Relaxed structures: LaNiGa

One point defect at a time was put into LaNiGa: Ni vacancy; Ga vacancy. The perfect cell has 24 atoms. Its lattice was held, and the atoms relaxed.

LaNiGa (P63/mmc), relaxed in r2SCAN+rVV10:
{"group": "P6_3/mmc", "cell": {"a": 4.256, "c": 8.035}, "sites": [["Ga", "2d", "1/3", "2/3", 0.75], ["La", "2a", 0, 0, 0], ["Ni", "2c", "1/3", "2/3", 0.25]]}

A neutral Ni vacancy in LaNiGa (P63/mmc), 24-atom cell, relaxed in r2SCAN:
{"group": "P-6m2", "cell": {"a": 8.535, "c": 8.108}, "sites": [["Ga", "1a", 0, 0, 0], ["Ga", "1f", "2/3", "1/3", 0.5], ["Ga", "3j", 0.0232, 0.5116, 0], ["Ga", "3k", 0.1629, 0.3259, 0.5], ["La", "2h", "1/3", "2/3", 0.2652], ["La", "6n", 0.3366, 0.1683, 0.2479], ["Ni", "1b", 0, 0, 0.5], ["Ni", "3j", 0.1644, 0.3289, 0], ["Ni", "3k", 0.0006, 0.5003, 0.5]]}

A neutral Ni vacancy in LaNiGa (P63/mmc), 24-atom cell, relaxed in PBEsol:
{"group": "P-6m2", "cell": {"a": 8.514, "c": 7.806}, "sites": [["Ga", "1a", 0, 0, 0], ["Ga", "1f", "2/3", "1/3", 0.5], ["Ga", "3j", 0.0132, 0.5066, 0], ["Ga", "3k", 0.1648, 0.3297, 0.5], ["La", "2h", "1/3", "2/3", 0.2586], ["La", "6n", 0.3325, 0.1662, 0.2498], ["Ni", "1b", 0, 0, 0.5], ["Ni", "3j", 0.1657, 0.3315, 0], ["Ni", "3k", 0.5008, 0.0016, 0.5]]}

A neutral Ni vacancy in LaNiGa (P63/mmc), 24-atom cell, relaxed in r2SCAN+rVV10:
{"group": "P-6m2", "cell": {"a": 8.512, "c": 8.035}, "sites": [["Ga", "1a", 0, 0, 0], ["Ga", "1f", "2/3", "1/3", 0.5], ["Ga", "3j", 0.021, 0.5105, 0], ["Ga", "3k", 0.1632, 0.3264, 0.5], ["La", "2h", "1/3", "2/3", 0.2637], ["La", "6n", 0.3364, 0.1682, 0.2479], ["Ni", "1b", 0, 0, 0.5], ["Ni", "3j", 0.1648, 0.3296, 0], ["Ni", "3k", 0.0003, 0.5001, 0.5]]}

A neutral Ga vacancy in LaNiGa (P63/mmc), 24-atom cell, relaxed in r2SCAN:
{"group": "P-6m2", "cell": {"a": 8.535, "c": 8.108}, "sites": [["Ga", "1a", 0, 0, 0], ["Ga", "3j", 0.0011, 0.5006, 0], ["Ga", "3k", 0.1619, 0.3238, 0.5], ["La", "2h", "1/3", "2/3", 0.2514], ["La", "6n", 0.3401, 0.17, 0.251], ["Ni", "1b", 0, 0, 0.5], ["Ni", "1e", "2/3", "1/3", 0], ["Ni", "3j", 0.1653, 0.3306, 0], ["Ni", "3k", 0.0258, 0.5129, 0.5]]}

A neutral Ga vacancy in LaNiGa (P63/mmc), 24-atom cell, relaxed in PBEsol:
{"group": "P-6m2", "cell": {"a": 8.514, "c": 7.806}, "sites": [["Ga", "1a", 0, 0, 0], ["Ga", "3j", 0.0015, 0.5007, 0], ["Ga", "3k", 0.1623, 0.3246, 0.5], ["La", "2h", "1/3", "2/3", 0.252], ["La", "6n", 0.3417, 0.1708, 0.2524], ["Ni", "1b", 0, 0, 0.5], ["Ni", "1e", "2/3", "1/3", 0], ["Ni", "3j", 0.1656, 0.3313, 0], ["Ni", "3k", 0.0212, 0.5106, 0.5]]}

A neutral Ga vacancy in LaNiGa (P63/mmc), 24-atom cell, relaxed in r2SCAN+rVV10:
{"group": "P-6m2", "cell": {"a": 8.512, "c": 8.035}, "sites": [["Ga", "1a", 0, 0, 0], ["Ga", "3j", 0.0012, 0.5006, 0], ["Ga", "3k", 0.1621, 0.3242, 0.5], ["La", "2h", "1/3", "2/3", 0.2514], ["La", "6n", 0.341, 0.1705, 0.2517], ["Ni", "1b", 0, 0, 0.5], ["Ni", "1e", "2/3", "1/3", 0], ["Ni", "3j", 0.1654, 0.3308, 0], ["Ni", "3k", 0.0236, 0.5118, 0.5]]}
